Trigonal Ti4WMo3C4 from first principles

Ti4WMo3C4 was modelled from Ti4NbMo3C4 (R3m; itself made from Ti2C by substitution) by replacing Nb by W.

Method
Structure relaxed by r2SCAN in our DFT code. Relaxed separately: the hybrid HSE06 (our DFT code), PBEsol (our DFT code) and the machine-learned potential PET-MAD-S 1.6.

Computing times, on virtual CPUs of a shared AMD EPYC server
Method | k-points | One run
r2SCAN (our DFT code) | 6×6×6 | 1.7 min on 1 CPU
r2SCAN (VASP) | 6×6×6 | not given
PBEsol (our DFT code) | 6×6×6 | 41 s on 1 CPU
r2SCAN+SOC (our DFT code) | 6×6×6 | 2.9 min on 1 CPU
HSE06 (our DFT code) | 6×6×6 | 88 s on 6 CPUs
PET-MAD-S 1.6 | n/a | under 1 s on 1 CPU
One run is the wall time to compute the 12-atom cell from scratch, at fixed geometry with those k-points, plus any analysis of its bands, orbitals and charges, which differs between methods.

The formation energy's elemental references include diamond-cubic C. HSE06 tends to make a metal's bands too wide and its moments too large, so a GGA is often nearer to measurement. The density of states is a broadened average over interpolated bands, and can be 20% or more from the value at the Fermi level itself.

Structure
The crystal is trigonal (R3m). Its primitive cell in POSCAR format:
Ti4WMo3C4
1.0
2.9758 1.7181 4.9396
-2.9758 1.7181 4.9396
0 -3.4362 4.9396
C Ti W Mo
4 4 1 3
Direct
0.1253 0.1253 0.6236
0.1249 0.1249 0.1249
0.6236 0.1253 0.1253
0.1253 0.6236 0.1253
0.8812 0.8812 0.8812
0.3716 0.878 0.3716
0.3716 0.3716 0.878
0.878 0.3716 0.3716
0.3729 0.3729 0.3729
0.874 0.874 0.3779
0.3779 0.874 0.874
0.874 0.3779 0.874

Stability
At 0 K, PBEsol finds it unstable against strain.

Properties
Property | r2SCAN | HSE06 | PBEsol | PET-MAD-S 1.6
Formation energy (eV/atom) | −0.461 | −0.446 | −0.446 | −0.529
Volume per atom (Å³) | 12.63 | 12.43 | 12.38 | 12.52
Density of states within 0.4 eV of E_F (states/eV per atom) | 0.68 | 0.48 | 0.72 | n/a
Highest phonon at Γ (cm⁻¹) | n/a | n/a | 726 | 752

It has no band gap in r2SCAN, and the states at the Fermi level are mainly Ti d and Mo d. It has none in HSE06 either.